Relaxed structures: Ca2In5Ga

In Ca2In5Ga, one In atom in 20 (next to 4 Ca, 2 Ga and 6 In) was replaced by Sn or Pb. All runs used one cell of 32 atoms, in which the atoms and the lattice relaxed.

Ca2In5Ga (I4/mmm), relaxed in r2SCAN:
{"group": "I4/mmm", "cell": {"a": 6.5, "c": 9.392}, "sites": [["Ca", "4c", 0, 0.5, 0], ["Ga", "2a", 0, 0, 0], ["In", "2b", 0, 0, 0.5], ["In", "8f", 0.25, 0.25, 0.25]]}

Ca2In5Ga (I4/mmm), relaxed in PBEsol:
{"group": "I4/mmm", "cell": {"a": 6.437, "c": 9.28}, "sites": [["Ca", "4c", 0, 0.5, 0], ["Ga", "2a", 0, 0, 0], ["In", "2b", 0, 0, 0.5], ["In", "8f", 0.25, 0.25, 0.25]]}

Ca2In5Ga (I4/mmm), relaxed in HSE06:
{"group": "I4/mmm", "cell": {"a": 6.54, "c": 9.435}, "sites": [["Ca", "4c", 0, 0.5, 0], ["Ga", "2a", 0, 0, 0], ["In", "2b", 0, 0, 0.5], ["In", "8f", 0.25, 0.25, 0.25]]}

Sn substituting for In (next to 4 Ca, 2 Ga and 6 In) in Ca2In5Ga (I4/mmm), 1 in 20, relaxed in r2SCAN:
{"group": "C2/m", "cell": {"a": 20.921, "b": 9.179, "c": 9.223, "beta": 116.1}, "sites": [["Ca", "8j", 0.1241, 0.2469, 0.6247], ["Ca", "8j", 0.1253, 0.2502, 0.125], ["Ga", "4i", 0.1258, 0, 0.8786], ["Ga", "4i", 0.1262, 0.5, 0.3771], ["In", "2a", 0, 0, 0], ["In", "2b", 0, 0.5, 0], ["In", "2d", 0, 0.5, 0.5], ["In", "4e", 0.25, 0.25, 0], ["In", "4f", 0.25, 0.25, 0.5], ["In", "4i", 0.1255, 0.5, 0.8747], ["In", "4i", 0.1256, 0, 0.3732], ["In", "4i", 0.2485, 0.5, 0.7482], ["In", "4i", 0.2498, 0.5, 0.2499], ["In", "8j", 0.0004, 0.252, 0.2486], ["Sn", "2c", 0, 0, 0.5]]}

Sn substituting for In (next to 4 Ca, 2 Ga and 6 In) in Ca2In5Ga (I4/mmm), 1 in 20, relaxed in PBEsol:
{"group": "C2/m", "cell": {"a": 20.691, "b": 9.089, "c": 9.129, "beta": 116.15}, "sites": [["Ca", "8j", 0.1242, 0.2473, 0.6246], ["Ca", "8j", 0.1253, 0.2501, 0.125], ["Ga", "4i", 0.1256, 0, 0.878], ["Ga", "4i", 0.1258, 0.5, 0.3764], ["In", "2a", 0, 0, 0], ["In", "2b", 0, 0.5, 0], ["In", "2d", 0, 0.5, 0.5], ["In", "4e", 0.25, 0.25, 0], ["In", "4f", 0.25, 0.25, 0.5], ["In", "4i", 0.1254, 0.5, 0.8747], ["In", "4i", 0.1256, 0, 0.3734], ["In", "4i", 0.2487, 0.5, 0.7485], ["In", "4i", 0.2498, 0.5, 0.2499], ["In", "8j", 0.0004, 0.2518, 0.2485], ["Sn", "2c", 0, 0, 0.5]]}

Sn substituting for In (next to 4 Ca, 2 Ga and 6 In) in Ca2In5Ga (I4/mmm), 1 in 20, relaxed in HSE06:
{"group": "C2/m", "cell": {"a": 21.02, "b": 9.233, "c": 9.277, "beta": 116.11}, "sites": [["Ca", "8j", 0.1241, 0.2468, 0.6246], ["Ca", "8j", 0.1254, 0.2502, 0.125], ["Ga", "4i", 0.1255, 0, 0.878], ["Ga", "4i", 0.1264, 0.5, 0.3773], ["In", "2a", 0, 0, 0], ["In", "2b", 0, 0.5, 0], ["In", "2d", 0, 0.5, 0.5], ["In", "4e", 0.25, 0.25, 0], ["In", "4f", 0.25, 0.25, 0.5], ["In", "4i", 0.1255, 0, 0.3732], ["In", "4i", 0.1256, 0.5, 0.8748], ["In", "4i", 0.2485, 0.5, 0.7481], ["In", "4i", 0.2498, 0.5, 0.2499], ["In", "8j", 0.0004, 0.2517, 0.2487], ["Sn", "2c", 0, 0, 0.5]]}

Pb substituting for In (next to 4 Ca, 2 Ga and 6 In) in Ca2In5Ga (I4/mmm), 1 in 20, relaxed in r2SCAN:
{"group": "C2/m", "cell": {"a": 20.959, "b": 9.199, "c": 9.245, "beta": 116.16}, "sites": [["Ca", "8j", 0.1246, 0.2484, 0.625], ["Ca", "8j", 0.1256, 0.2503, 0.125], ["Ga", "4i", 0.1258, 0.5, 0.3759], ["Ga", "4i", 0.1283, 0, 0.8828], ["In", "2a", 0, 0, 0], ["In", "2b", 0, 0.5, 0], ["In", "2d", 0, 0.5, 0.5], ["In", "4e", 0.25, 0.25, 0], ["In", "4f", 0.25, 0.25, 0.5], ["In", "4i", 0.1255, 0.5, 0.8752], ["In", "4i", 0.1267, 0, 0.3729], ["In", "4i", 0.2486, 0.5, 0.7484], ["In", "4i", 0.2499, 0.5, 0.2501], ["In", "8j", 0.0008, 0.2549, 0.247], ["Pb", "2c", 0, 0, 0.5]]}

Pb substituting for In (next to 4 Ca, 2 Ga and 6 In) in Ca2In5Ga (I4/mmm), 1 in 20, relaxed in PBEsol:
{"group": "C2/m", "cell": {"a": 20.728, "b": 9.11, "c": 9.151, "beta": 116.19}, "sites": [["Ca", "8j", 0.1247, 0.2489, 0.1244], ["Ca", "8j", 0.1256, 0.2504, 0.626], ["Ga", "4i", 0.1258, 0.5, 0.3758], ["Ga", "4i", 0.1274, 0, 0.8731], ["In", "2b", 0, 0.5, 0], ["In", "2c", 0, 0, 0.5], ["In", "2d", 0, 0.5, 0.5], ["In", "4e", 0.25, 0.25, 0], ["In", "4f", 0.25, 0.25, 0.5], ["In", "4i", 0.1255, 0.5, 0.8757], ["In", "4i", 0.1265, 0, 0.3802], ["In", "4i", 0.2489, 0.5, 0.249], ["In", "4i", 0.25, 0, 0.2501], ["In", "8j", 0.0006, 0.2544, 0.2542], ["Pb", "2a", 0, 0, 0]]}

Pb substituting for In (next to 4 Ca, 2 Ga and 6 In) in Ca2In5Ga (I4/mmm), 1 in 20, relaxed in HSE06:
{"group": "C2/m", "cell": {"a": 21.06, "b": 9.254, "c": 9.301, "beta": 116.17}, "sites": [["Ca", "8j", 0.1246, 0.2484, 0.625], ["Ca", "8j", 0.1256, 0.2503, 0.1251], ["Ga", "4i", 0.126, 0.5, 0.3761], ["Ga", "4i", 0.1277, 0, 0.8817], ["In", "2a", 0, 0, 0], ["In", "2b", 0, 0.5, 0], ["In", "2d", 0, 0.5, 0.5], ["In", "4e", 0.25, 0.25, 0], ["In", "4f", 0.25, 0.25, 0.5], ["In", "4i", 0.1257, 0.5, 0.8754], ["In", "4i", 0.1265, 0, 0.373], ["In", "4i", 0.2487, 0.5, 0.7486], ["In", "4i", 0.2499, 0.5, 0.25], ["In", "8j", 0.0006, 0.2546, 0.2472], ["Pb", "2c", 0, 0, 0.5]]}
